Relaxed structures: TaAs

A uniaxial stress strained TaAs along [001]. Positive strain is tensile. The atoms and the rest of the lattice relaxed, so that the only stress is the imposed one.

TaAs (I41md), relaxed in SOGGA11 (VASP):
{"group": "I4_1md", "cell": {"a": 3.474, "c": 11.906}, "sites": [["As", "4a", 0, 0, 0.5828], ["Ta", "4a", 0, 0, 0.9999]]}

TaAs (I41md), relaxed in AM05 (VASP):
{"group": "I4_1md", "cell": {"a": 3.425, "c": 11.574}, "sites": [["As", "4a", 0, 0, 0.5823], ["Ta", "4a", 0, 0, 0.0004]]}

TaAs (I41md), +0.5% uniaxial strain along [001], relaxed in r2SCAN (our DFT code):
{"group": "I4_1md", "cell": {"a": 3.434, "c": 11.801}, "sites": [["As", "4a", 0, 0, 0.5829], ["Ta", "4a", 0, 0, 0.9998]]}

TaAs (I41md), +0.5% uniaxial strain along [001], relaxed in PBEsol (our DFT code):
{"group": "I4_1md", "cell": {"a": 3.422, "c": 11.657}, "sites": [["As", "4a", 0, 0, 0.5826], ["Ta", "4a", 0, 0, 0.0001]]}

TaAs (I41md), +0.5% uniaxial strain along [001], relaxed in SOGGA11 (VASP):
{"group": "I4_1md", "cell": {"a": 3.469, "c": 11.965}, "sites": [["As", "4a", 0, 0, 0.583], ["Ta", "4a", 0, 0, 0.9997]]}

TaAs (I41md), +0.5% uniaxial strain along [001], relaxed in AM05 (VASP):
{"group": "I4_1md", "cell": {"a": 3.421, "c": 11.632}, "sites": [["As", "4a", 0, 0, 0.5825], ["Ta", "4a", 0, 0, 0.0002]]}

TaAs (I41md), +0.5% uniaxial strain along [001], relaxed in r2SCAN+SOC (our DFT code):
{"group": "I4_1md", "cell": {"a": 3.435, "c": 11.79}, "sites": [["As", "4a", 0, 0, 0.5828], ["Ta", "4a", 0, 0, 0.9999]]}

TaAs (I41md), +0.5% uniaxial strain along [001], relaxed in HISS (our DFT code):
{"group": "I4_1md", "cell": {"a": 3.417, "c": 11.676}, "sites": [["As", "4a", 0, 0, 0.5827], ["Ta", "4a", 0, 0, 0]]}

TaAs (I41md), +1% uniaxial strain along [001], relaxed in r2SCAN (our DFT code):
{"group": "I4_1md", "cell": {"a": 3.43, "c": 11.86}, "sites": [["As", "4a", 0, 0, 0.583], ["Ta", "4a", 0, 0, 0.9997]]}

TaAs (I41md), +1% uniaxial strain along [001], relaxed in PBEsol (our DFT code):
{"group": "I4_1md", "cell": {"a": 3.417, "c": 11.715}, "sites": [["As", "4a", 0, 0, 0.5827], ["Ta", "4a", 0, 0, 0]]}

TaAs (I41md), +1% uniaxial strain along [001], relaxed in SOGGA11 (VASP):
{"group": "I4_1md", "cell": {"a": 3.465, "c": 12.025}, "sites": [["As", "4a", 0, 0, 0.5831], ["Ta", "4a", 0, 0, 0.9996]]}

TaAs (I41md), +1% uniaxial strain along [001], relaxed in AM05 (VASP):
{"group": "I4_1md", "cell": {"a": 3.416, "c": 11.69}, "sites": [["As", "4a", 0, 0, 0.5827], ["Ta", "4a", 0, 0, 0]]}

TaAs (I41md), +1% uniaxial strain along [001], relaxed in r2SCAN+SOC (our DFT code):
{"group": "I4_1md", "cell": {"a": 3.43, "c": 11.849}, "sites": [["As", "4a", 0, 0, 0.5829], ["Ta", "4a", 0, 0, 0.9998]]}

TaAs (I41md), +1% uniaxial strain along [001], relaxed in HISS (our DFT code):
{"group": "I4_1md", "cell": {"a": 3.413, "c": 11.734}, "sites": [["As", "4a", 0, 0, 0.5829], ["Ta", "4a", 0, 0, 0.9998]]}

TaAs (I41md), +1.5% uniaxial strain along [001], relaxed in r2SCAN (our DFT code):
{"group": "I4_1md", "cell": {"a": 3.425, "c": 11.919}, "sites": [["As", "4a", 0, 0, 0.5831], ["Ta", "4a", 0, 0, 0.9996]]}

TaAs (I41md), +1.5% uniaxial strain along [001], relaxed in PBEsol (our DFT code):
{"group": "I4_1md", "cell": {"a": 3.412, "c": 11.773}, "sites": [["As", "4a", 0, 0, 0.5829], ["Ta", "4a", 0, 0, 0.9998]]}

TaAs (I41md), +1.5% uniaxial strain along [001], relaxed in SOGGA11 (VASP):
{"group": "I4_1md", "cell": {"a": 3.46, "c": 12.084}, "sites": [["As", "4a", 0, 0, 0.5832], ["Ta", "4a", 0, 0, 0.9995]]}

TaAs (I41md), +1.5% uniaxial strain along [001], relaxed in AM05 (VASP):
{"group": "I4_1md", "cell": {"a": 3.411, "c": 11.748}, "sites": [["As", "4a", 0, 0, 0.5828], ["Ta", "4a", 0, 0, 0.9999]]}

TaAs (I41md), +1.5% uniaxial strain along [001], relaxed in r2SCAN+SOC (our DFT code):
{"group": "I4_1md", "cell": {"a": 3.426, "c": 11.907}, "sites": [["As", "4a", 0, 0, 0.5831], ["Ta", "4a", 0, 0, 0.9996]]}

TaAs (I41md), +1.5% uniaxial strain along [001], relaxed in HISS (our DFT code):
{"group": "I4_1md", "cell": {"a": 3.409, "c": 11.792}, "sites": [["As", "4a", 0, 0, 0.583], ["Ta", "4a", 0, 0, 0.9997]]}

TaAs (I41md), +1.5% uniaxial strain along [001], other dimensions held, relaxed in r2SCAN (our DFT code):
{"group": "I4_1md", "cell": {"a": 3.439, "c": 11.919}, "sites": [["As", "4a", 0, 0, 0.5831], ["Ta", "4a", 0, 0, 0.9996]]}

TaAs (I41md), +1.5% uniaxial strain along [001], other dimensions held, relaxed in PBEsol (our DFT code):
{"group": "I4_1md", "cell": {"a": 3.427, "c": 11.773}, "sites": [["As", "4a", 0, 0, 0.5828], ["Ta", "4a", 0, 0, 0.9999]]}

TaAs (I41md), +1.5% uniaxial strain along [001], other dimensions held, relaxed in SOGGA11 (VASP):
{"group": "I4_1md", "cell": {"a": 3.474, "c": 12.084}, "sites": [["As", "4a", 0, 0, 0.5832], ["Ta", "4a", 0, 0, 0.9995]]}

TaAs (I41md), +1.5% uniaxial strain along [001], other dimensions held, relaxed in AM05 (VASP):
{"group": "I4_1md", "cell": {"a": 3.425, "c": 11.748}, "sites": [["As", "4a", 0, 0, 0.5827], ["Ta", "4a", 0, 0, 0]]}

TaAs (I41md), +1.5% uniaxial strain along [001], other dimensions held, relaxed in r2SCAN+SOC (our DFT code):
{"group": "I4_1md", "cell": {"a": 3.439, "c": 11.907}, "sites": [["As", "4a", 0, 0, 0.583], ["Ta", "4a", 0, 0, 0.9997]]}

TaAs (I41md), +1.5% uniaxial strain along [001], other dimensions held, relaxed in HISS (our DFT code):
{"group": "I4_1md", "cell": {"a": 3.421, "c": 11.792}, "sites": [["As", "4a", 0, 0, 0.5829], ["Ta", "4a", 0, 0, 0.9998]]}
